Computed properties of Zr4HfTaMo2C8 (C2/m)

This crystal was derived from Zr2TaMoC4 (P2/m; itself made from TaC by substitution) by replacing 50% of the Ta by Hf in an ordered pattern.

Structure relaxed by r2SCAN in the program VASP. Relaxed separately: PBEsol (GPAW) and the machine-learned potential SevenNet-0.

Computing times, on virtual CPUs of a shared AMD EPYC server
Method | k-points | One run
r2SCAN (VASP) | 7×7×6 | not given
r2SCAN (GPAW) | 7×7×6 | 18 min on 8 CPUs
PBEsol (GPAW) | 7×7×6 | 7.2 min on 8 CPUs
rMS-RPBEl (VASP) | 7×7×6 | not given
SevenNet-0 | n/a | under 1 s on 1 CPU
One run is the wall time to compute the 16-atom cell from scratch, at fixed geometry with those k-points, plus any analysis of its bands, orbitals and charges, which differs between methods.

The formation energy's elemental references include diamond-cubic C. The density of states is a broadened average over interpolated bands, and can be 20% or more from the value at the Fermi level itself. The k-mesh alone can make changes of about 3% in the density of states, so its trend here is hardly resolved.

The crystal is monoclinic, C2/m (No. 12), with a = 11.191 Å, b = 6.455 Å, c = 6.471 Å, β = 125.2°. Its sites are C 8j (0.0045, 0.254, 0.261), 4i (0.2485, 0, 0.737), 4i (0.2548, 0, 0.265); Zr 4e (1/4, 1/4, 0), 2b (0, 1/2, 0), 2a (0, 0, 0); Mo 4f (1/4, 1/4, 1/2); Hf 2c (0, 0, 1/2); Ta 2d (0, 1/2, 1/2).

At 0 K, SevenNet-0 finds no imaginary vibration at the zone centre.

Property | r2SCAN | PBEsol | SevenNet-0
Formation energy (eV/atom) | −0.787 | −0.704 | −0.644
Volume per atom (Å³) | 11.94 | 11.65 | 12.11
Bulk modulus (GPa) | n/a | n/a | 259
Density of states within 0.4 eV of E_F (states/eV per atom) | 0.33 | 0.34 | n/a

It has no band gap in r2SCAN.